Monoclinic C6H9N3Te2 from first principles

This crystal was built from C6H9N3O2 (P21) by replacing O by S, then replacing S by Te.

Method
We optimised the atoms and lattice with plane-wave HSE06+D3 in VASP, keeping the symmetry. For comparison we relaxed it with r2SCAN+D3(BJ) (our DFT code).

Computing times, on virtual CPUs of a shared AMD EPYC server
Method | k-points | One run
HSE06+D3 (VASP) | 3×3×2 | not given
r2SCAN+D3(BJ) (our DFT code) | 3×3×2 | 1.9 min on 1 CPU
TASK (VASP) | 3×3×2 | not given
SCAN0 (VASP) | 2×2×1 | not given
One run is the wall time to compute the 40-atom cell from scratch, at fixed geometry with those k-points, plus any analysis of its bands, orbitals and charges, which differs between methods. Semilocal runs correct the energies, forces and stresses of HSE06+D3 (VASP) for a coarse k-mesh, and a single run's time leaves them out.

An atom moved by 0.9 Å as the cell relaxed, so its bonds may not be those that it was built with. The cell's proportions changed by 26% as it relaxed. Spin-orbit coupling is left out of the properties listed below, though the crystal holds Te. The formation energy's elemental references include diamond-cubic C. HSE06+D3 (VASP): In tests on layered crystals, this functional mostly had a layer's own lattice within 1%, but put the layers 2 to 3% too far apart. The HSE06+D3 k-mesh is coarse, which can put its gap about 0.05 eV off.

Properties
Property | Method and value
Band gap (eV) | HSE06+D3 gives 1.97, r2SCAN+D3(BJ) gives 1.45
Formation energy (eV/atom) | r2SCAN+D3(BJ) gives 0.020
Volume per atom (Å³) | HSE06+D3 gives 12.55, r2SCAN+D3(BJ) gives 12.67

In HSE06+D3 the gap is indirect. SCAN0 typically makes a semiconductor's gap 0.7 eV too wide. The hybrid SCAN0 in the program VASP disagrees on the band gap, giving 2.66 eV. rVV10 in our DFT code disagrees on the band gap, giving 0.95 eV. r2SCAN+rVV10+SOC in our DFT code has no result, as its relaxation didn't settle in 14 steps.

Stability
At 0 K, rVV10 in our DFT code finds no imaginary vibration at the zone centre.

Structure
data_C6H9N3Te2
_symmetry_space_group_name_H-M 'P21'
_symmetry_Int_Tables_number 4
_cell_length_a 7.145
_cell_length_b 6.535
_cell_length_c 10.764
_cell_angle_alpha 90
_cell_angle_beta 92.41
_cell_angle_gamma 90
loop_
_atom_site_label
_atom_site_fract_x
_atom_site_fract_y
_atom_site_fract_z
H1 0.8944 0.3482 0.2964
H2 0.9419 0.4282 0.1504
H3 0.8385 0.2028 0.165
H4 0.3115 0.0938 0.3029
H5 0.4813 0.2844 0.484
H6 0.5664 0.3418 0.2366
H7 0.0661 0.8547 0.3786
H8 0.2178 0.243 0.7712
H9 0.4578 0.2276 0.7451
C1 0.5968 0.4582 0.0555
C2 0.2853 0.1025 0.5974
C3 0.3704 0.1749 0.4945
C4 0.6607 0.4475 0.1905
C5 0.1526 0.9523 0.4379
C6 0.3256 0.1453 0.7322
N1 0.8496 0.3474 0.2024
N2 0.2842 0.0779 0.3949
N3 0.1486 0.9633 0.5599
Te1 0.3149 0.5277 0.0295
Te2 0.2239 0.0938 0.0663